Relaxed structures: WMoO6

In WMoO6, one W atom in 4 was replaced by V or Ta. All runs used one cell of 32 atoms, in which the atoms and the lattice relaxed.

V substituting for W in WMoO6 (P4mm), 1 in 4, spin-polarized, relaxed in PBE (VASP):
{"group": "I4mm", "cell": {"a": 10.591, "c": 8.256}, "sites": [["Mo", "8c", 0.2456, 0.2456, 0.2908], ["O", "2a", 0, 0, 0.0091], ["O", "2a", 0, 0, 0.5071], ["O", "4b", 0, 0.5, 0.4949], ["O", "8c", 0.1238, 0.1238, 0.2481], ["O", "8c", 0.1263, 0.1263, 0.7576], ["O", "8c", 0.2456, 0.2456, 0.4982], ["O", "16e", 0.1249, 0.3746, 0.2472], ["V", "2a", 0, 0, 0.2053], ["W", "2a", 0, 0, 0.717], ["W", "4b", 0, 0.5, 0.2073]]}
